Relaxed structures: ZnReS4

Hydrostatic pressure was applied to ZnReS4. The atoms and the lattice relaxed at each pressure.

ZnReS4 (P2/m), at 3 GPa, relaxed in PBEsol (GPAW):
{"group": "P2/m", "cell": {"a": 4.673, "b": 3.627, "c": 5.717, "beta": 90.76}, "sites": [["Re", "1h", 0.5, 0.5, 0.5], ["S", "2m", 0.205, 0, 0.3957], ["S", "2n", 0.3239, 0.5, 0.8766], ["Zn", "1a", 0, 0, 0]]}

ZnReS4 (P2/m), at 6 GPa, relaxed in PBEsol (GPAW):
{"group": "P2/m", "cell": {"a": 4.632, "b": 3.603, "c": 5.682, "beta": 90.71}, "sites": [["Re", "1h", 0.5, 0.5, 0.5], ["S", "2m", 0.2031, 0, 0.3954], ["S", "2n", 0.3228, 0.5, 0.8772], ["Zn", "1a", 0, 0, 0]]}

ZnReS4 (P2/m), at 9 GPa, relaxed in PBEsol (GPAW):
{"group": "P2/m", "cell": {"a": 4.599, "b": 3.58, "c": 5.649, "beta": 90.72}, "sites": [["Re", "1h", 0.5, 0.5, 0.5], ["S", "2m", 0.2016, 0, 0.3949], ["S", "2n", 0.322, 0.5, 0.8778], ["Zn", "1a", 0, 0, 0]]}

ZnReS4 (P2/m), at 12 GPa, relaxed in PBEsol (GPAW):
{"group": "P2/m", "cell": {"a": 4.566, "b": 3.559, "c": 5.619, "beta": 90.69}, "sites": [["Re", "1h", 0.5, 0.5, 0.5], ["S", "2m", 0.2002, 0, 0.3945], ["S", "2n", 0.3212, 0.5, 0.8782], ["Zn", "1a", 0, 0, 0]]}
